Relaxed structures: La4Pd2Zn2BC

A uniaxial stress strained La4Pd2Zn2BC along [100]. Positive strain is tensile. Indices refer to the conventional cell of the ordered crystal (I4/mmm). On the tetragonal axes of the simpler crystal in which B and C aren't told apart, [100] is of the type <110>. The atoms and the rest of the lattice relaxed, so that the only stress is the imposed one.

La4Pd2Zn2BC (I4/mmm), relaxed in r2SCAN:
{"group": "I4/mmm", "cell": {"a": 7.61, "c": 8.063}, "sites": [["B", "2a", 0, 0, 0], ["C", "2b", 0, 0, 0.5], ["La", "8h", 0.2384, 0.2384, 0.5], ["Pd", "4e", 0, 0, 0.2408], ["Zn", "4d", 0, 0.5, 0.25]]}

La4Pd2Zn2BC (I4/mmm), relaxed in r2SCAN+SOC:
{"group": "I4/mmm", "cell": {"a": 7.61, "c": 8.06}, "sites": [["B", "2a", 0, 0, 0], ["C", "2b", 0, 0, 0.5], ["La", "8h", 0.2384, 0.2384, 0.5], ["Pd", "4e", 0, 0, 0.2409], ["Zn", "4d", 0, 0.5, 0.25]]}

La4Pd2Zn2BC (I4/mmm), -2.4% uniaxial strain along [100], relaxed in r2SCAN:
{"group": "Immm", "cell": {"a": 7.428, "b": 7.732, "c": 8.075}, "sites": [["B", "2a", 0, 0, 0], ["C", "2c", 0, 0, 0.5], ["La", "8n", 0.2406, 0.2363, 0.5], ["Pd", "4i", 0, 0, 0.2406], ["Zn", "4j", 0, 0.5, 0.2557]]}

La4Pd2Zn2BC (I4/mmm), -2.4% uniaxial strain along [100], relaxed in PBEsol:
{"group": "Immm", "cell": {"a": 7.313, "b": 7.621, "c": 7.998}, "sites": [["B", "2a", 0, 0, 0], ["C", "2c", 0, 0, 0.5], ["La", "8n", 0.2418, 0.2382, 0.5], ["Pd", "4i", 0, 0, 0.2432], ["Zn", "4j", 0, 0.5, 0.2547]]}

La4Pd2Zn2BC (I4/mmm), -2.4% uniaxial strain along [100], relaxed in r2SCAN+SOC:
{"group": "Immm", "cell": {"a": 7.427, "b": 7.729, "c": 8.073}, "sites": [["B", "2a", 0, 0, 0], ["C", "2c", 0, 0, 0.5], ["La", "8n", 0.2406, 0.2364, 0.5], ["Pd", "4i", 0, 0, 0.2406], ["Zn", "4j", 0, 0.5, 0.2557]]}

La4Pd2Zn2BC (I4/mmm), -2.4% uniaxial strain along [100], relaxed in HSE06:
{"group": "Immm", "cell": {"a": 7.428, "b": 7.734, "c": 8.091}, "sites": [["B", "2a", 0, 0, 0], ["C", "2c", 0, 0, 0.5], ["La", "8n", 0.2395, 0.2348, 0.5], ["Pd", "4i", 0, 0, 0.2393], ["Zn", "4j", 0, 0.5, 0.2561]]}

La4Pd2Zn2BC (I4/mmm), -1.2% uniaxial strain along [100], relaxed in r2SCAN:
{"group": "Immm", "cell": {"a": 7.519, "b": 7.671, "c": 8.069}, "sites": [["B", "2a", 0, 0, 0], ["C", "2c", 0, 0, 0.5], ["La", "8n", 0.2395, 0.2373, 0.5], ["Pd", "4i", 0, 0, 0.2407], ["Zn", "4j", 0, 0.5, 0.2529]]}

La4Pd2Zn2BC (I4/mmm), -1.2% uniaxial strain along [100], relaxed in PBEsol:
{"group": "Immm", "cell": {"a": 7.403, "b": 7.556, "c": 7.993}, "sites": [["B", "2a", 0, 0, 0], ["C", "2c", 0, 0, 0.5], ["La", "8n", 0.2408, 0.239, 0.5], ["Pd", "4i", 0, 0, 0.2432], ["Zn", "4j", 0, 0.5, 0.2524]]}

La4Pd2Zn2BC (I4/mmm), -1.2% uniaxial strain along [100], relaxed in r2SCAN+SOC:
{"group": "Immm", "cell": {"a": 7.518, "b": 7.669, "c": 8.067}, "sites": [["B", "2a", 0, 0, 0], ["C", "2c", 0, 0, 0.5], ["La", "8n", 0.2395, 0.2374, 0.5], ["Pd", "4i", 0, 0, 0.2407], ["Zn", "4j", 0, 0.5, 0.2528]]}

La4Pd2Zn2BC (I4/mmm), -1.2% uniaxial strain along [100], relaxed in HSE06:
{"group": "Immm", "cell": {"a": 7.519, "b": 7.672, "c": 8.086}, "sites": [["B", "2a", 0, 0, 0], ["C", "2c", 0, 0, 0.5], ["La", "8n", 0.2383, 0.2359, 0.5], ["Pd", "4i", 0, 0, 0.2394], ["Zn", "4j", 0, 0.5, 0.2531]]}

La4Pd2Zn2BC (I4/mmm), +1.2% uniaxial strain along [100], relaxed in r2SCAN:
{"group": "Immm", "cell": {"a": 7.551, "b": 7.702, "c": 8.055}, "sites": [["B", "2a", 0, 0, 0], ["C", "2c", 0, 0, 0.5], ["La", "8n", 0.2394, 0.2373, 0.5], ["Pd", "4i", 0, 0, 0.2409], ["Zn", "4j", 0, 0.5, 0.2529]]}

La4Pd2Zn2BC (I4/mmm), +1.2% uniaxial strain along [100], relaxed in PBEsol:
{"group": "Immm", "cell": {"a": 7.431, "b": 7.583, "c": 7.982}, "sites": [["B", "2a", 0, 0, 0], ["C", "2c", 0, 0, 0.5], ["La", "8n", 0.2408, 0.239, 0.5], ["Pd", "4i", 0, 0, 0.2434], ["Zn", "4j", 0, 0.5, 0.2524]]}

La4Pd2Zn2BC (I4/mmm), +1.2% uniaxial strain along [100], relaxed in r2SCAN+SOC:
{"group": "Immm", "cell": {"a": 7.551, "b": 7.701, "c": 8.053}, "sites": [["B", "2a", 0, 0, 0], ["C", "2c", 0, 0, 0.5], ["La", "8n", 0.2394, 0.2374, 0.5], ["Pd", "4i", 0, 0, 0.241], ["Zn", "4j", 0, 0.5, 0.2528]]}

La4Pd2Zn2BC (I4/mmm), +1.2% uniaxial strain along [100], relaxed in HSE06:
{"group": "Immm", "cell": {"a": 7.55, "b": 7.702, "c": 8.073}, "sites": [["B", "2a", 0, 0, 0], ["C", "2c", 0, 0, 0.5], ["La", "8n", 0.2382, 0.2358, 0.5], ["Pd", "4i", 0, 0, 0.2396], ["Zn", "4j", 0, 0.5, 0.2531]]}

La4Pd2Zn2BC (I4/mmm), +2.4% uniaxial strain along [100], relaxed in r2SCAN:
{"group": "Immm", "cell": {"a": 7.493, "b": 7.793, "c": 8.048}, "sites": [["B", "2a", 0, 0, 0], ["C", "2c", 0, 0, 0.5], ["La", "8n", 0.2404, 0.2362, 0.5], ["Pd", "4i", 0, 0, 0.241], ["Zn", "4j", 0, 0.5, 0.2559]]}

La4Pd2Zn2BC (I4/mmm), +2.4% uniaxial strain along [100], relaxed in PBEsol:
{"group": "Immm", "cell": {"a": 7.368, "b": 7.673, "c": 7.975}, "sites": [["B", "2a", 0, 0, 0], ["C", "2c", 0, 0, 0.5], ["La", "8n", 0.2416, 0.2382, 0.5], ["Pd", "4i", 0, 0, 0.2435], ["Zn", "4j", 0, 0.5, 0.2547]]}

La4Pd2Zn2BC (I4/mmm), +2.4% uniaxial strain along [100], relaxed in r2SCAN+SOC:
{"group": "Immm", "cell": {"a": 7.493, "b": 7.792, "c": 8.045}, "sites": [["B", "2a", 0, 0, 0], ["C", "2c", 0, 0, 0.5], ["La", "8n", 0.2404, 0.2363, 0.5], ["Pd", "4i", 0, 0, 0.2411], ["Zn", "4j", 0, 0.5, 0.2557]]}

La4Pd2Zn2BC (I4/mmm), +2.4% uniaxial strain along [100], relaxed in HSE06:
{"group": "Immm", "cell": {"a": 7.492, "b": 7.793, "c": 8.066}, "sites": [["B", "2a", 0, 0, 0], ["C", "2c", 0, 0, 0.5], ["La", "8n", 0.2392, 0.2346, 0.5], ["Pd", "4i", 0, 0, 0.2396], ["Zn", "4j", 0, 0.5, 0.2562]]}

La4Pd2Zn2BC (I4/mmm), +2.4% uniaxial strain along [100], other dimensions held, relaxed in r2SCAN:
{"group": "Immm", "cell": {"a": 7.611, "b": 7.793, "c": 8.062}, "sites": [["B", "2a", 0, 0, 0], ["C", "2c", 0, 0, 0.5], ["La", "8n", 0.2391, 0.2367, 0.5], ["Pd", "4i", 0, 0, 0.2409], ["Zn", "4j", 0, 0.5, 0.2534]]}

La4Pd2Zn2BC (I4/mmm), +2.4% uniaxial strain along [100], other dimensions held, relaxed in PBEsol:
{"group": "Immm", "cell": {"a": 7.493, "b": 7.673, "c": 7.988}, "sites": [["B", "2a", 0, 0, 0], ["C", "2c", 0, 0, 0.5], ["La", "8n", 0.2405, 0.2386, 0.5], ["Pd", "4i", 0, 0, 0.2435], ["Zn", "4j", 0, 0.5, 0.2528]]}

La4Pd2Zn2BC (I4/mmm), +2.4% uniaxial strain along [100], other dimensions held, relaxed in r2SCAN+SOC:
{"group": "Immm", "cell": {"a": 7.609, "b": 7.792, "c": 8.06}, "sites": [["B", "2a", 0, 0, 0], ["C", "2c", 0, 0, 0.5], ["La", "8n", 0.2392, 0.2367, 0.5], ["Pd", "4i", 0, 0, 0.241], ["Zn", "4j", 0, 0.5, 0.2535]]}

La4Pd2Zn2BC (I4/mmm), +2.4% uniaxial strain along [100], other dimensions held, relaxed in HSE06:
{"group": "Immm", "cell": {"a": 7.611, "b": 7.793, "c": 8.08}, "sites": [["B", "2a", 0, 0, 0], ["C", "2c", 0, 0, 0.5], ["La", "8n", 0.2378, 0.235, 0.5], ["Pd", "4i", 0, 0, 0.2395], ["Zn", "4j", 0, 0.5, 0.2537]]}
